Relaxed structures: BiScAl2O6

Hydrostatic pressure was applied to BiScAl2O6. The atoms and the lattice relaxed at each pressure.

BiScAl2O6 (I-42m), at 16 GPa, relaxed in PBEsol (GPAW):
{"group": "I-42m", "cell": {"a": 5.059, "c": 7.354}, "sites": [["Al", "4d", 0, 0.5, 0.25], ["Bi", "2a", 0, 0, 0], ["O", "4c", 0, 0.5, 0], ["O", "8i", 0.1832, 0.1832, 0.7284], ["Sc", "2b", 0, 0, 0.5]]}
